Ti2Ni2Ga (Immm)

The starting structure is a calculated one from the Alexandria database (agm002321819).

We optimised the atoms and lattice with plane-wave r2SCAN, keeping the symmetry. For comparison we relaxed it with the hybrid HSE06.

Computing times, on virtual CPUs of a shared AMD EPYC server
Method | k-points | One run
r2SCAN | 13×13×13 | 1.8 min on 1 CPU
r2SCAN (second run) | 13×13×13 | 60 s on 1 CPU
HISS+SOC | 11×11×11 | 4.2 min on 16 CPUs
HSE06 | 11×11×11 | 45 s on 12 CPUs
One run is the wall time to compute the 5-atom cell from scratch, at fixed geometry with those k-points, plus any analysis of its bands, orbitals and charges, which differs between methods.

The properties listed below are for a state with no moment on Ni. The plasma energy is the unscreened one, from the bands' slopes on the Fermi surface, which was sampled on a fine grid of its own, and not on the k-mesh. It is not the plasmon's energy, which is shifted by transitions between bands. Among metals that have been measured, Drude fits to optical data mostly come within 10% of such values for simple and noble metals. They are up to about 40% lower for transition metals and their compounds, and lower still for strongly correlated ones. The mean over directions is a root mean square. The product ρλ of resistivity and mean free path follows from the Fermi surface alone, which was sampled on a fine grid of its own, and not on the k-mesh. It assumes one mean free path λ for all electrons, and gives neither ρ nor λ by itself. The smaller it is, the less resistivity a thin film's or wire's surfaces add. As a guide to real films it is rough: among metals that have been measured, fits to resistivity against thickness match it for some, and are larger for most, at times tenfold. The mean over directions is a harmonic one. HSE06 tends to make a metal's bands too wide and its moments too large, so a GGA is often nearer to measurement.

The crystal is orthorhombic (Immm). Its primitive cell in extended XYZ format, in Å:
5
Lattice="-1.9815 2.457 3.5476 1.9815 -2.457 3.5476 1.9815 2.457 -3.5476" pbc="T T T"
Ti 0 0 2.106
Ti 0 0 4.989
Ni 0 1.316 0
Ni 0 3.598 0
Ga 1.982 0 0

Method | Formation energy (eV/atom) | Volume per atom (Å³) | Drude plasma energy (mean over directions), in eV | Resistivity times mean free path, ρλ (mean over directions), in 10⁻¹⁶ Ω m²
r2SCAN | −0.447 | 13.82 | 3.78 | 11.4
HSE06 | −0.413 | 13.77 | n/a | n/a

It has no band gap in r2SCAN, and the states at the Fermi level are mainly Ti d and Ni d. It has none in HISS+SOC or HSE06 either.

At 0 K, PBEsol in a DFT program finds an imaginary vibration in a supercell of 320 atoms, which may only come from too few k-points, though HSE06 finds no imaginary vibration at the zone centre.